Relaxed structures: W2SnS4Se2

The amount of Cl in a sheet of W2SnS4Se2 was varied, by putting it in place of one Se atom (next to 1 Sn and 2 W) in cells of 27 and 18 atoms. In each cell the atoms and the in-plane lattice relaxed.

A sheet of W2SnS4Se2, relaxed in r2SCAN (VASP):
9
Lattice="-9.1232 0.0177 0 0.6063 -3.288 0 0 0 16.4507" pbc="T T F"
Se -8.043 -1.483 6.525
S -4.317 -2.496 6.618
S -2.006 -0.37 6.67
Sn -5.821 -1.073 8.143
W -2.482 -2.158 8.227
W -0.237 -0.044 8.204
S -4.401 -2.511 9.729
S -8.015 -1.478 9.655
Se -1.987 -0.366 9.968

Cl substituting for Se (next to 1 Sn and 2 W) in a sheet of W2SnS4Se2, 16.7% Cl, relaxed in r2SCAN (VASP) (doubtful: the result may have an error that comes from the set-up or the analysis):
27
Lattice="-1.8212 9.8769 0 -8.036 -6.5881 0 0 0 16.4507" pbc="T T F"
Cl -8.381 -1.545 6.442
Se -7.571 -4.792 6.467
Se -8.783 1.777 6.467
S -4.441 -2.501 6.732
S -2.067 -0.381 6.677
S -5.041 0.752 6.732
S -2.709 2.883 6.661
S -5.624 4.069 6.655
S -3.323 6.217 6.661
W -0.229 -0.042 8.126
W -0.862 3.237 8.098
W -1.472 6.545 8.098
W -3.145 1.119 8.244
Sn -6.544 2.209 8.217
W -3.771 4.411 8.21
Sn -7.147 5.479 8.217
W -4.36 7.71 8.244
Sn -5.672 -1.046 8.418
S -8.077 -1.489 9.426
S -7.56 -4.781 9.586
S -8.768 1.77 9.586
S -5.613 4.071 9.762
S -4.346 -2.571 9.868
Se -1.944 -0.359 9.934
S -4.977 0.852 9.868
Se -2.557 2.947 9.911
Se -3.159 6.212 9.911

Cl substituting for Se (next to 1 Sn and 2 W) in a sheet of W2SnS4Se2, 16.7% Cl, relaxed in PBEsol (VASP) (doubtful: the result may have an error that comes from the set-up or the analysis):
27
Lattice="-1.8016 9.7705 0 -7.9947 -6.5255 0 0 0 16.4507" pbc="T T F"
Se -7.543 -4.752 6.475
Cl -8.317 -1.534 6.493
Se -8.742 1.749 6.475
S -5.56 4.026 6.643
S -4.379 -2.475 6.713
S -2.05 -0.378 6.667
S -4.973 0.75 6.713
S -2.682 2.857 6.652
S -3.288 6.145 6.652
W -0.232 -0.043 8.136
W -0.857 3.207 8.114
W -1.459 6.468 8.114
W -3.128 1.107 8.234
Sn -6.516 2.178 8.205
W -3.748 4.36 8.205
Sn -7.112 5.412 8.205
W -4.329 7.621 8.234
Sn -5.665 -1.045 8.389
S -8.06 -1.486 9.465
S -7.545 -4.741 9.599
S -8.74 1.738 9.599
S -4.299 -2.544 9.85
S -4.924 0.843 9.85
S -5.557 4.027 9.756
Se -1.946 -0.359 9.937
Se -2.552 2.912 9.919
Se -3.147 6.139 9.919

Cl substituting for Se (next to 1 Sn and 2 W) in a sheet of W2SnS4Se2, 25% Cl, relaxed in r2SCAN (VASP) (doubtful: the result may have an error that comes from the set-up or the analysis):
18
Lattice="-9.4404 0.2772 0 1.4276 -6.5461 0 0 0 16.4507" pbc="T T F"
Se -7.674 -4.329 6.428
Cl -8.556 -1.101 6.417
S -3.706 -5.806 6.731
S -1.43 -3.582 6.673
S -4.393 -2.528 6.74
S -2.126 -0.291 6.679
W 1.173 -6.463 8.088
W 0.457 -3.222 8.069
W -1.835 -5.374 8.229
W -2.534 -2.099 8.235
Sn -5.29 -4.391 8.293
Sn -5.764 -1.082 8.384
S -8.276 -1.021 9.428
S -7.668 -4.302 9.575
S -3.609 -5.715 9.861
Se -1.242 -3.534 9.888
S -4.3 -2.51 9.867
Se -1.956 -0.253 9.892

Cl substituting for Se (next to 1 Sn and 2 W) in a sheet of W2SnS4Se2, 25% Cl, relaxed in PBEsol (VASP) (doubtful: the result may have an error that comes from the set-up or the analysis):
18
Lattice="-9.3678 0.3452 0 1.4663 -6.4604 0 0 0 16.4507" pbc="T T F"
Se -7.582 -4.152 6.433
Cl -8.47 -0.959 6.459
S -3.614 -5.73 6.713
S -1.374 -3.51 6.661
S -4.307 -2.503 6.721
S -2.102 -0.265 6.668
W 1.21 -6.34 8.102
W 0.483 -3.132 8.084
W -1.781 -5.286 8.219
W -2.493 -2.062 8.226
Sn -5.223 -4.354 8.278
Sn -5.742 -1.101 8.357
S -8.238 -0.888 9.474
S -7.593 -4.132 9.594
S -3.527 -5.64 9.841
Se -1.209 -3.468 9.896
S -4.228 -2.478 9.853
Se -1.956 -0.229 9.898
